Relaxed structures: WCo2Ni

One point defect at a time was put into WCo2Ni: Ni-on-Co antisite (site 2 of 2); Co-on-W antisite. The perfect cell has 36 atoms. Its lattice was held, and the atoms relaxed.

A neutral Ni-on-Co antisite (site 2 of 2) in WCo2Ni (I-4m2), 36-atom cell, spin-polarized, relaxed in r2SCAN:
{"group": "I-4m2", "cell": {"a": 10.763, "c": 7.253}, "sites": [["Co", "2b", 0, 0, 0.5], ["Co", "8g", 0.1669, 0.1669, 0], ["Co", "8h", 0.1667, 0.3333, 0.75], ["Co", "8i", 0, 0.167, 0.2495], ["Co", "8i", 0, 0.3328, 0.5022], ["Ni", "2c", 0, 0.5, 0.25], ["Ni", "2d", 0, 0.5, 0.75], ["Ni", "8h", 0.1667, 0.3333, 0.25], ["Ni", "8i", 0, 0.1665, 0.7508], ["W", "2a", 0, 0, 0], ["W", "8g", 0.1664, 0.1664, 0.5], ["W", "8i", 0, 0.3338, 0.9995]]}

A neutral Ni-on-Co antisite (site 2 of 2) in WCo2Ni (I-4m2), 36-atom cell, spin-polarized, relaxed in PBEsol:
{"group": "I-4m2", "cell": {"a": 10.605, "c": 7.268}, "sites": [["Co", "2c", 0, 0.5, 0.25], ["Co", "8g", 0.167, 0.167, 0.5], ["Co", "8h", 0.1666, 0.3334, 0.75], ["Co", "8i", 0, 0.1665, 0.2512], ["Co", "8i", 0, 0.3327, 0.0001], ["Ni", "2a", 0, 0, 0], ["Ni", "2b", 0, 0, 0.5], ["Ni", "8g", 0.1669, 0.1669, 0], ["Ni", "8i", 0, 0.3337, 0.5002], ["W", "2d", 0, 0.5, 0.75], ["W", "8h", 0.1667, 0.3333, 0.25], ["W", "8i", 0, 0.167, 0.7483]]}

A neutral Co-on-W antisite in WCo2Ni (I-4m2), 36-atom cell, spin-polarized, relaxed in r2SCAN:
{"group": "I-4m2", "cell": {"a": 10.763, "c": 7.253}, "sites": [["Co", "2a", 0, 0, 0], ["Co", "2b", 0, 0, 0.5], ["Co", "2c", 0, 0.5, 0.25], ["Co", "8g", 0.1635, 0.1635, 0], ["Co", "8h", 0.1668, 0.3332, 0.75], ["Co", "8i", 0, 0.1643, 0.2489], ["Co", "8i", 0, 0.3318, 0.4991], ["Ni", "2d", 0, 0.5, 0.75], ["Ni", "8h", 0.1668, 0.3332, 0.25], ["Ni", "8i", 0, 0.1667, 0.7497], ["W", "8g", 0.1683, 0.1683, 0.5], ["W", "8i", 0, 0.3339, 0.9995]]}

A neutral Co-on-W antisite in WCo2Ni (I-4m2), 36-atom cell, spin-polarized, relaxed in PBEsol:
{"group": "I-4m2", "cell": {"a": 10.605, "c": 7.268}, "sites": [["Co", "2a", 0, 0, 0], ["Co", "2b", 0, 0, 0.5], ["Co", "2c", 0, 0.5, 0.25], ["Co", "8g", 0.1636, 0.1636, 0], ["Co", "8h", 0.1673, 0.3327, 0.75], ["Co", "8i", 0, 0.1648, 0.2479], ["Co", "8i", 0, 0.331, 0.4998], ["Ni", "2d", 0, 0.5, 0.75], ["Ni", "8h", 0.1671, 0.3329, 0.25], ["Ni", "8i", 0, 0.1647, 0.7522], ["W", "8g", 0.1676, 0.1676, 0.5], ["W", "8i", 0, 0.3358, 0.9998]]}
